Relaxed structures: Pb4S3Se

Films of Pb4S3Se were cut with (001) or (100) faces. Each has the bulk's composition, and bare surfaces. Indices refer to the conventional cell of the ordered crystal (P21/m). On the cubic axes of the simpler crystal in which S and Se aren't told apart, (001) is of the type {100} and (100) is of the type {221}. The in-plane lattice was held at the bulk's, and all atoms relaxed.

Pb4S3Se (P21/m), relaxed in PBEsol:
{"group": "P2_1/m", "cell": {"a": 8.422, "b": 4.211, "c": 12.625, "beta": 109.41}, "sites": [["Pb", "2e", 0.0679, 0.25, 0.8704], ["Pb", "2e", 0.1873, 0.75, 0.6244], ["Pb", "2e", 0.3146, 0.25, 0.3791], ["Pb", "2e", 0.4448, 0.75, 0.1255], ["S", "2e", 0.0645, 0.75, 0.3782], ["S", "2e", 0.3125, 0.75, 0.8744], ["S", "2e", 0.4377, 0.25, 0.6265], ["Se", "2e", 0.1874, 0.25, 0.1252]]}

Pb4S3Se (P21/m), relaxed in r2SCAN:
{"group": "P2_1/m", "cell": {"a": 8.525, "b": 4.262, "c": 12.78, "beta": 109.43}, "sites": [["Pb", "2e", 0.0679, 0.25, 0.8708], ["Pb", "2e", 0.1874, 0.75, 0.624], ["Pb", "2e", 0.3142, 0.25, 0.3788], ["Pb", "2e", 0.445, 0.75, 0.1259], ["S", "2e", 0.0648, 0.75, 0.3782], ["S", "2e", 0.3124, 0.75, 0.8742], ["S", "2e", 0.4371, 0.25, 0.6262], ["Se", "2e", 0.1877, 0.25, 0.1255]]}

The (001) surface of Pb4S3Se (P21/m), 11.9 Å film, relaxed in HSE06:
16
Lattice="8.5171 0 0 0 4.2572 0 0 0 21.9218" pbc="T T F"
Se 1.068 1.064 6.459
Pb 3.262 3.193 6.507
Pb 7.391 3.193 6.493
S 5.324 1.064 6.629
S 3.196 3.193 9.211
S 7.455 3.193 9.192
Pb 1.067 1.064 9.291
Pb 5.327 1.064 9.327
Pb 3.195 3.193 12.631
Pb 7.452 3.193 12.595
S 1.066 1.064 12.711
S 5.324 1.064 12.73
S 7.455 3.193 15.293
Pb 1 1.064 15.414
Pb 5.389 1.064 15.429
Se 3.194 3.193 15.462

The (001) surface of Pb4S3Se (P21/m), 11.9 Å film, relaxed in PBEsol:
16
Lattice="8.4223 0 0 0 4.2113 0 0 0 21.9218" pbc="T T F"
Se 1.053 1.053 6.52
Pb 3.221 3.158 6.619
Pb 7.304 3.158 6.603
S 5.261 1.053 6.679
S 7.368 3.158 9.33
Pb 1.052 1.053 9.389
Pb 5.264 1.053 9.42
S 3.157 3.158 9.352
Pb 3.162 3.158 12.533
Pb 7.372 3.158 12.502
S 1.057 1.053 12.57
S 5.268 1.053 12.592
S 7.375 3.158 15.242
Pb 0.993 1.053 15.303
Pb 5.332 1.053 15.319
Se 3.162 3.158 15.402

The (001) surface of Pb4S3Se (P21/m), 11.9 Å film, relaxed in r2SCAN:
16
Lattice="8.5246 0 0 0 4.2618 0 0 0 21.9218" pbc="T T F"
Se 1.069 1.065 6.476
Pb 3.265 3.196 6.51
Pb 7.397 3.196 6.495
S 5.33 1.065 6.643
S 3.2 3.196 9.229
S 7.462 3.196 9.209
Pb 1.068 1.065 9.321
Pb 5.332 1.065 9.357
Pb 3.198 3.196 12.6
Pb 7.459 3.196 12.565
S 1.066 1.065 12.693
S 5.328 1.065 12.713
S 7.461 3.196 15.278
Pb 1.001 1.065 15.412
Pb 5.394 1.065 15.427
Se 3.196 3.196 15.446

The (100) surface of Pb4S3Se (P21/m), 7.9 Å film, relaxed in HSE06:
16
Lattice="4.2572 0 0 0 12.7685 0 0 0 19.9178" pbc="T T F"
Pb 1.064 11.81 6.4
S 3.193 4.513 7.019
Pb 3.193 7.227 7.003
S 3.193 10.56 7.52
Se 1.064 1.125 8.288
Pb 1.064 4.071 8.642
S 1.064 7.251 8.728
Pb 1.064 9.724 9.921
Pb 3.193 0.207 9.997
S 3.193 2.68 11.189
Pb 3.193 5.859 11.275
Se 3.193 8.806 11.63
S 1.064 12.14 12.398
Pb 1.064 2.704 12.915
S 1.064 5.418 12.898
Pb 3.193 10.889 13.518

The (100) surface of Pb4S3Se (P21/m), 7.9 Å film, relaxed in PBEsol:
16
Lattice="4.2113 0 0 0 12.6247 0 0 0 19.9178" pbc="T T F"
Pb 1.053 11.619 6.439
S 3.158 4.445 7.106
Pb 3.158 7.162 7.09
S 3.158 10.37 7.592
Se 1.053 1.102 8.278
Pb 1.053 4.025 8.751
S 1.053 7.173 8.83
Pb 1.053 9.682 9.948
Pb 3.158 0.137 9.97
S 3.158 2.646 11.088
Pb 3.158 5.794 11.167
Se 3.158 8.718 11.64
S 1.053 12.073 12.326
Pb 1.053 2.657 12.828
S 1.053 5.375 12.812
Pb 3.158 10.824 13.479

The (100) surface of Pb4S3Se (P21/m), 7.9 Å film, relaxed in r2SCAN:
16
Lattice="4.2618 0 0 0 12.7798 0 0 0 19.9178" pbc="T T F"
Pb 1.065 11.807 6.395
S 3.196 4.506 7.04
Pb 3.196 7.23 6.999
S 3.196 10.552 7.529
Se 1.065 1.124 8.277
Pb 1.065 4.066 8.673
S 1.065 7.262 8.734
Pb 1.065 9.743 9.926
Pb 3.196 0.197 9.992
S 3.196 2.678 11.184
Pb 3.196 5.873 11.244
Se 3.196 8.816 11.641
S 1.065 12.168 12.389
Pb 1.065 2.71 12.919
S 1.065 5.434 12.878
Pb 3.196 10.913 13.522
